Relaxed structures: Zr2TiMo3N6

In Zr2TiMo3N6, one N atom in 18 was replaced by C, O or P. All runs used one cell of 36 atoms, in which the atoms and the lattice relaxed.

C substituting for N in Zr2TiMo3N6 (P312), 1 in 18, relaxed in r2SCAN (doubtful: the cells may differ in a second way, such as a distortion that only some of them made, so their differences needn't come from the stated change):
36
Lattice="2.5474 -4.4149 5.6878 5.1627 0.0036 -5.715 2.5513 4.4144 5.6857" pbc="T T T"
Zr 5.13 -0.014 -2.862
N 3.454 0.03 -1.375
N 6.037 1.463 -1.359
N 5.98 -1.486 -1.347
Mo 2.561 -1.318 0.002
Mo 7.708 -1.303 -0.025
Ti 5.148 -0.03 -0.02
Mo 2.571 1.33 -0.001
Ti 7.71 4.404 -0.033
N 6.812 -2.942 1.308
N 4.304 -1.492 1.304
N 4.263 1.48 1.301
N 6.861 2.926 1.295
N 6.806 0.029 1.351
C 1.7 0.054 1.372
Mo 5.129 -2.895 2.828
Zr 2.561 -1.522 2.841
Zr 7.699 -1.511 2.819
Zr 5.123 0 2.822
Mo 2.554 1.52 2.838
Mo 7.691 1.517 2.817
Zr 5.132 2.903 2.832
N 5.972 -1.459 4.332
N 3.452 0.025 4.305
N 8.592 0.025 4.285
N 6.02 1.452 4.34
N 3.448 -2.957 4.366
N 3.404 2.937 4.371
Mo 7.686 -1.305 5.666
Ti 5.129 -0.03 5.671
Mo 2.552 1.318 5.689
Mo 7.696 1.317 5.666
N 4.274 -1.467 7.009
N 6.789 0.027 7.049
N 4.227 1.456 7.012
Zr 5.115 -0.01 8.525

C substituting for N in Zr2TiMo3N6 (P312), 1 in 18, relaxed in PBEsol:
36
Lattice="2.5217 -4.3695 5.7012 5.0552 0.0029 -5.7042 2.5242 4.3679 5.699" pbc="T T T"
Zr 5.032 -0.008 -2.842
N 5.861 -1.476 -1.351
N 5.929 1.44 -1.359
N 3.36 0.034 -1.346
Mo 2.506 -1.414 0.009
Mo 7.574 -1.414 0.001
Ti 5.059 -0.007 0
Mo 2.525 1.419 0.003
N 4.245 -1.48 1.345
N 4.192 1.453 1.341
N 6.76 2.889 1.344
N 6.7 -2.922 1.353
N 6.729 0.036 1.356
C 1.706 0.054 1.359
Mo 5.047 -2.905 2.849
Zr 7.577 -1.465 2.844
Zr 5.045 0.005 2.842
Mo 2.52 1.463 2.846
Mo 7.569 1.464 2.844
Zr 5.049 2.904 2.849
Zr 2.529 -1.477 2.857
N 5.872 -1.456 4.335
N 3.37 0.032 4.334
N 8.42 0.033 4.326
N 5.933 1.434 4.34
N 3.4 -2.935 4.356
N 3.344 2.905 4.36
Mo 7.569 -1.411 5.694
Ti 5.053 -0.01 5.694
Ti 10.092 0.005 5.692
Mo 2.533 1.42 5.701
Mo 7.581 1.413 5.695
N 4.232 -1.46 7.048
N 6.726 0.031 7.057
N 4.175 1.435 7.053
Zr 5.053 -0.003 8.548

P substituting for N in Zr2TiMo3N6 (P312), 1 in 18, relaxed in r2SCAN (doubtful: the cells may differ in a second way, such as a distortion that only some of them made, so their differences needn't come from the stated change):
36
Lattice="2.5703 -4.5223 5.7562 5.136 0.0197 -5.7392 2.5638 4.472 5.7206" pbc="T T T"
Zr 5.032 0.008 -2.789
N 5.935 -1.481 -1.377
N 3.411 0.028 -1.306
N 6.015 1.496 -1.342
Mo 5.245 -2.915 0.01
Mo 7.535 -1.57 0.03
Ti 5.201 -0.01 0.016
P 1.759 0.056 1.312
N 4.315 1.487 1.343
N 6.848 2.96 1.324
N 6.822 -3.042 1.409
N 4.326 -1.555 1.368
N 6.845 0.015 1.351
Zr 5.116 0.011 2.85
Mo 5.087 -3.073 2.893
Zr 7.76 -1.503 2.855
Mo 2.576 1.531 2.928
Mo 7.646 1.456 2.855
Zr 5.152 3.01 2.851
Zr 2.65 -1.59 2.966
N 5.985 -1.445 4.273
N 8.53 0.024 4.341
N 6.035 1.449 4.338
N 3.42 -3.05 4.443
N 3.421 -0.001 4.401
N 3.385 2.992 4.383
Mo 5.331 -2.816 5.7
Mo 7.572 -1.583 5.73
Ti 5.171 -0.011 5.731
Ti 10.104 -0.048 5.687
Mo 5.019 2.737 5.708
Mo 2.695 1.534 5.752
N 4.314 -1.51 7.066
N 6.86 0.003 7.066
N 4.285 1.375 7.136
Zr 5.166 -0.057 8.599

P substituting for N in Zr2TiMo3N6 (P312), 1 in 18, relaxed in PBEsol:
36
Lattice="2.5236 -4.4374 5.7516 5.0721 0.0137 -5.7522 2.5295 4.4204 5.7359" pbc="T T T"
Zr 4.975 -0.003 -2.795
N 5.867 -1.484 -1.362
N 5.94 1.473 -1.365
N 3.358 0.042 -1.316
Mo 5.069 -2.917 -0.006
Mo 7.557 -1.481 0.017
Ti 5.092 -0.001 0.009
P 1.726 0.053 1.32
N 4.237 1.493 1.341
N 6.766 2.927 1.347
N 6.708 -2.965 1.374
N 4.26 -1.522 1.37
N 6.756 0.041 1.366
Zr 7.614 -1.484 2.847
Zr 5.04 0.01 2.84
Mo 5.048 -2.994 2.874
Mo 2.557 1.519 2.941
Mo 7.587 1.465 2.854
Zr 5.057 2.966 2.863
Zr 2.568 -1.563 2.965
N 5.912 -1.428 4.284
N 8.409 0.043 4.33
N 5.965 1.43 4.308
N 3.394 -2.987 4.422
N 3.374 0.027 4.382
N 3.354 2.935 4.403
Mo 5.153 -2.753 5.689
Mo 7.558 -1.502 5.73
Ti 5.074 -0.003 5.727
Ti 9.961 -0.021 5.683
Mo 5.081 2.743 5.716
Mo 2.549 1.483 5.758
N 4.245 -1.46 7.104
N 6.762 0.032 7.103
N 4.195 1.411 7.121
Zr 5.074 -0.023 8.613
